Computed properties of Cr3ZrCN3 (P3m1)

Cr3ZrCN3 was derived from Mo3RuCN3 (P3m1; itself made from MoN by substitution) by replacing Mo by Cr, then replacing Ru by Zr.

Our DFT code relaxed the cell in PBEsol, with our DFT code's soft PAW datasets, plane waves to 420 eV, Gaussian smearing of 0.1 eV. That geometry also served for PBE (VASP). A copy was also relaxed with the machine-learned potential PET-OMat-S.

Computing times, on virtual CPUs of a shared Intel Xeon (Granite Rapids) server
Method | k-points | One run
PBEsol (our DFT code) | 15×15×3 | 1.7 min on 2 CPUs
PBE (VASP) | 15×15×3 | not given
PET-OMat-S | n/a | under 1 s on 1 CPU
One run is the wall time to compute the 8-atom cell from scratch, at fixed geometry with those k-points, plus any analysis of its bands, orbitals and charges, which differs between methods.

The density of states is a broadened average over interpolated bands, and can be 20% or more from the value at the Fermi level itself. The formation energy's elemental references include diamond-cubic C. The spins were started parallel, and another order may lie lower.

Formation energy (eV/atom): PBEsol gives −0.507, PET-OMat-S gives −0.440
Spin moment per atom (μB): PBEsol gives 0.05, PBE gives 0.11
Volume per atom (Å³): PBEsol gives 9.00, PET-OMat-S gives 9.34
Bulk modulus (GPa): PET-OMat-S gives 244
Density of states at E_F (states/eV per atom): PBEsol gives 0.70, PBE gives 0.63

It has no band gap in PBEsol, and the states at the Fermi level are mainly Cr d.

At 0 K, PET-OMat-S finds it unstable, with imaginary vibration in a supercell of 32 atoms (down to 135i cm⁻¹).

data_Cr3ZrCN3
_symmetry_space_group_name_H-M 'P3m1'
_symmetry_Int_Tables_number 156
_cell_length_a 2.789
_cell_length_b 2.789
_cell_length_c 10.681
_cell_angle_alpha 90
_cell_angle_beta 90
_cell_angle_gamma 120
loop_
_atom_site_label
_atom_site_fract_x
_atom_site_fract_y
_atom_site_fract_z
C1 0.3333 0.6667 0.4035
N1 0.6667 0.3333 0.6364
N2 0.6667 0.3333 0.8658
N3 0.3333 0.6667 0.0953
Cr1 0 0 0.7512
Cr2 0 0 0.5137
Cr3 0 0 0.9863
Zr1 0 0 0.2478